Relaxed structures: C6H20Cl2N2O10

Hydrostatic pressure was applied to C6H20Cl2N2O10. The atoms and the lattice relaxed at each pressure.

C6H20Cl2N2O10 (C2/c), relaxed in rVV10:
{"group": "C2/c", "cell": {"a": 16.827, "b": 7.159, "c": 13.637, "beta": 124.85}, "sites": [["C", "8f", 0.016, 0.3176, 0.4671], ["C", "8f", 0.0666, 0.3481, 0.0186], ["C", "8f", 0.0908, 0.172, 0.9782], ["Cl", "8f", 0.1861, 0.1209, 0.3383], ["H", "8f", 0.0049, 0.213, 0.1021], ["H", "8f", 0.0221, 0.4633, 0.6552], ["H", "8f", 0.0279, 0.1205, 0.8926], ["H", "8f", 0.0827, 0.2712, 0.5507], ["H", "8f", 0.0959, 0.4719, 0.4216], ["H", "8f", 0.1143, 0.0631, 0.0461], ["H", "8f", 0.1312, 0.3975, 0.1034], ["H", "8f", 0.1502, 0.1986, 0.9689], ["H", "8f", 0.1518, 0.2727, 0.7837], ["H", "8f", 0.1815, 0.4868, 0.8116], ["N", "8f", 0.039, 0.4954, 0.4295], ["O", "8f", 0.1039, 0.2044, 0.3327], ["O", "8f", 0.1287, 0.3976, 0.7869], ["O", "8f", 0.1495, 0.0232, 0.7432], ["O", "8f", 0.2373, 0.267, 0.317], ["O", "8f", 0.2466, 0.4677, 0.5447]]}

C6H20Cl2N2O10 (C2/c), at 1.5 GPa, relaxed in rVV10:
{"group": "C2/c", "cell": {"a": 16.554, "b": 7.066, "c": 13.269, "beta": 125.03}, "sites": [["C", "8f", 0.017, 0.314, 0.4688], ["C", "8f", 0.0667, 0.3464, 0.0164], ["C", "8f", 0.0905, 0.1708, 0.9723], ["Cl", "8f", 0.1862, 0.1233, 0.3365], ["H", "8f", 0.0039, 0.2053, 0.1006], ["H", "8f", 0.025, 0.4675, 0.66], ["H", "8f", 0.0266, 0.1226, 0.8826], ["H", "8f", 0.0855, 0.2706, 0.5554], ["H", "8f", 0.0954, 0.4684, 0.4172], ["H", "8f", 0.1132, 0.0572, 0.0396], ["H", "8f", 0.1328, 0.3941, 0.1042], ["H", "8f", 0.1517, 0.1997, 0.9646], ["H", "8f", 0.1558, 0.2686, 0.7828], ["H", "8f", 0.1881, 0.4842, 0.8142], ["N", "8f", 0.0384, 0.4924, 0.4268], ["O", "8f", 0.1028, 0.2104, 0.3296], ["O", "8f", 0.1343, 0.3949, 0.7898], ["O", "8f", 0.1481, 0.0208, 0.7377], ["O", "8f", 0.2403, 0.2692, 0.3166], ["O", "8f", 0.2468, 0.4684, 0.5437]]}

C6H20Cl2N2O10 (C2/c), at 3 GPa, relaxed in rVV10:
{"group": "C2/c", "cell": {"a": 16.372, "b": 6.997, "c": 13.007, "beta": 125.22}, "sites": [["C", "8f", 0.0177, 0.3115, 0.47], ["C", "8f", 0.0666, 0.3452, 0.0148], ["C", "8f", 0.0903, 0.1701, 0.9679], ["Cl", "8f", 0.1862, 0.1245, 0.3352], ["H", "8f", 0.0032, 0.1998, 0.0994], ["H", "8f", 0.0257, 0.1243, 0.8752], ["H", "8f", 0.0274, 0.4703, 0.6635], ["H", "8f", 0.0875, 0.2704, 0.5588], ["H", "8f", 0.0948, 0.4661, 0.414], ["H", "8f", 0.1123, 0.0528, 0.0347], ["H", "8f", 0.1339, 0.3917, 0.1048], ["H", "8f", 0.1527, 0.2007, 0.9617], ["H", "8f", 0.1587, 0.266, 0.7818], ["H", "8f", 0.1929, 0.4828, 0.8161], ["N", "8f", 0.0378, 0.4904, 0.4247], ["O", "8f", 0.1022, 0.2138, 0.328], ["O", "8f", 0.1384, 0.3932, 0.7917], ["O", "8f", 0.1467, 0.0193, 0.7334], ["O", "8f", 0.2419, 0.2706, 0.3162], ["O", "8f", 0.2466, 0.4697, 0.5429]]}

C6H20Cl2N2O10 (C2/c), at 6 GPa, relaxed in rVV10:
{"group": "C2/c", "cell": {"a": 16.135, "b": 6.891, "c": 12.628, "beta": 125.59}, "sites": [["C", "8f", 0.0187, 0.3083, 0.4715], ["C", "8f", 0.0661, 0.3429, 0.0124], ["C", "8f", 0.089, 0.1683, 0.961], ["Cl", "8f", 0.1864, 0.1253, 0.3339], ["H", "8f", 0.0019, 0.1923, 0.098], ["H", "8f", 0.0233, 0.1273, 0.8633], ["H", "8f", 0.0314, 0.4734, 0.6692], ["H", "8f", 0.0906, 0.2708, 0.5635], ["H", "8f", 0.0935, 0.4638, 0.4089], ["H", "8f", 0.1095, 0.0456, 0.0265], ["H", "8f", 0.1353, 0.3878, 0.1057], ["H", "8f", 0.1533, 0.2009, 0.9575], ["H", "8f", 0.1627, 0.2619, 0.7799], ["H", "8f", 0.1997, 0.4804, 0.8194], ["N", "8f", 0.0365, 0.4883, 0.4213], ["O", "8f", 0.1018, 0.2164, 0.3273], ["O", "8f", 0.1441, 0.3901, 0.7943], ["O", "8f", 0.1445, 0.0167, 0.7266], ["O", "8f", 0.2441, 0.2731, 0.3165], ["O", "8f", 0.2457, 0.4738, 0.5418]]}
